Relaxed structures: YTaO4

In YTaO4, a fraction x of the Y atoms was replaced by Lu. Every composition used one cell of 12 atoms with 2 of these sites, and the atoms and the lattice relaxed.

YTaO4 (C2/c), relaxed in MS0 (VASP):
{"group": "C2/c", "cell": {"a": 7.034, "b": 11.016, "c": 5.075, "beta": 131.05}, "sites": [["O", "8f", 0.1582, 0.2906, 0.1607], ["O", "8f", 0.2448, 0.468, 0.7076], ["Ta", "4e", 0, 0.396, 0.25], ["Y", "4e", 0, 0.1303, 0.75]]}

YLuTa2O8 (C2), relaxed in HSE06 (our DFT code):
{"group": "C2", "cell": {"a": 6.939, "b": 10.906, "c": 5.035, "beta": 130.61}, "sites": [["Lu", "2b", 0, 0.1325, 0.5], ["O", "4c", 0.1556, 0.2899, 0.9069], ["O", "4c", 0.1604, 0.7089, 0.413], ["O", "4c", 0.2427, 0.5319, 0.967], ["O", "4c", 0.243, 0.4691, 0.4646], ["Ta", "2a", 0, 0.399, 0], ["Ta", "2b", 0, 0.6011, 0.5], ["Y", "2a", 0, 0.868, 0]]}

YLuTa2O8 (C2), relaxed in MS0 (VASP):
{"group": "C2", "cell": {"a": 6.996, "b": 10.928, "c": 5.057, "beta": 131.25}, "sites": [["Lu", "2b", 0, 0.1305, 0.5], ["O", "4c", 0.1566, 0.2886, 0.9064], ["O", "4c", 0.1631, 0.7097, 0.4145], ["O", "4c", 0.246, 0.5326, 0.9615], ["O", "4c", 0.2475, 0.4689, 0.4585], ["Ta", "2a", 0, 0.3952, 0], ["Ta", "2b", 0, 0.6049, 0.5], ["Y", "2a", 0, 0.8698, 0]]}

LuTaO4 (C2/c), relaxed in MS0 (VASP):
{"group": "C2/c", "cell": {"a": 6.965, "b": 10.839, "c": 5.042, "beta": 131.49}, "sites": [["Lu", "4e", 0, 0.1297, 0.75], ["O", "8f", 0.1617, 0.2883, 0.1605], ["O", "8f", 0.2486, 0.4684, 0.712], ["Ta", "4e", 0, 0.394, 0.25]]}
